Relaxed structures: ZnS

The amount of Cl in ZnS was varied, by putting it in place of one S atom (site 8 of 8) in cells of 48 and 16 atoms. In each cell the atoms and the lattice relaxed.

Cl substituting for S (site 8 of 8) in ZnS (P3m1), 4.17% Cl, relaxed in r2SCAN (VASP):
{"group": "P31m", "cell": {"a": 6.627, "c": 25.063}, "sites": [["Cl", "1a", 0, 0, 0.5329], ["S", "1a", 0, 0, 0.1552], ["S", "1a", 0, 0, 0.9067], ["S", "2b", "1/3", "2/3", 0.1553], ["S", "2b", "1/3", "2/3", 0.5328], ["S", "2b", "1/3", "2/3", 0.9065], ["S", "3c", 0, 0.3319, 0.4045], ["S", "3c", 0, 0.3323, 0.7825], ["S", "3c", 0, 0.6641, 0.6581], ["S", "3c", 0, 0.6666, 0.0307], ["S", "3c", 0, 0.6667, 0.2797], ["Zn", "1a", 0, 0, 0.2485], ["Zn", "1a", 0, 0, 0.6348], ["Zn", "1a", 0, 0, 0.9998], ["Zn", "2b", "1/3", "2/3", 0.2485], ["Zn", "2b", "1/3", "2/3", 0.627], ["Zn", "2b", "1/3", "2/3", 0.9998], ["Zn", "3c", 0, 0.3332, 0.8764], ["Zn", "3c", 0, 0.358, 0.4965], ["Zn", "3c", 0, 0.6647, 0.3724], ["Zn", "3c", 0, 0.6648, 0.7524], ["Zn", "3c", 0, 0.6666, 0.124]]}

Cl substituting for S (site 8 of 8) in ZnS (P3m1), 4.17% Cl, relaxed in PBE (GPAW):
{"group": "P31m", "cell": {"a": 6.696, "c": 25.316}, "sites": [["Cl", "1a", 0, 0, 0.5325], ["S", "1a", 0, 0, 0.155], ["S", "1a", 0, 0, 0.9069], ["S", "2b", "1/3", "2/3", 0.155], ["S", "2b", "1/3", "2/3", 0.5327], ["S", "2b", "1/3", "2/3", 0.9068], ["S", "3c", 0, 0.332, 0.4043], ["S", "3c", 0, 0.3325, 0.7828], ["S", "3c", 0, 0.664, 0.6583], ["S", "3c", 0, 0.6666, 0.0307], ["S", "3c", 0, 0.6667, 0.2795], ["Zn", "1a", 0, 0, 0.0001], ["Zn", "1a", 0, 0, 0.2481], ["Zn", "1a", 0, 0, 0.6355], ["Zn", "2b", "1/3", "2/3", 0.0001], ["Zn", "2b", "1/3", "2/3", 0.2481], ["Zn", "2b", "1/3", "2/3", 0.6271], ["Zn", "3c", 0, 0.3332, 0.8765], ["Zn", "3c", 0, 0.3596, 0.496], ["Zn", "3c", 0, 0.665, 0.3723], ["Zn", "3c", 0, 0.6653, 0.7528], ["Zn", "3c", 0, 0.6666, 0.124]]}

Cl substituting for S (site 8 of 8) in ZnS (P3m1), 12.5% Cl, spin-polarized, relaxed in r2SCAN (VASP):
16
Lattice="-1.9033 -3.2966 0 3.8066 0 0 0 0 25.9404" pbc="T T T"
S 0 0 2.337
Zn 1.903 -1.099 3.106
S 1.903 -1.099 5.451
Zn 0 -2.198 6.222
S 0 -2.198 8.57
Zn 0 0 9.315
Cl 0 0 11.641
Zn 1.903 -1.099 13.355
S 1.903 -1.099 15.809
Zn 0 -2.198 16.587
S 0 -2.198 18.928
Zn 0 0 19.701
S 0 0 22.046
Zn 0 -2.198 22.82
S 0 -2.198 25.165
Zn 0 0 25.935

Cl substituting for S (site 8 of 8) in ZnS (P3m1), 12.5% Cl, spin-polarized, relaxed in PBE (GPAW):
16
Lattice="-1.9245 -3.3333 0 3.849 0 0 0 0 26.1337" pbc="T T T"
S 0 0 2.363
Zn 1.925 -1.111 3.136
S 1.925 -1.111 5.503
Zn 0 -2.222 6.276
S 0 -2.222 8.645
Zn 0 0 9.389
Cl 0 0 11.748
Zn 1.925 -1.111 13.435
S 1.925 -1.111 15.907
Zn 0 -2.222 16.693
S 0 -2.222 19.06
Zn 0 0 19.839
S 0 0 22.209
Zn 0 -2.222 22.988
S 0 -2.222 25.357
Zn 0 0 26.131
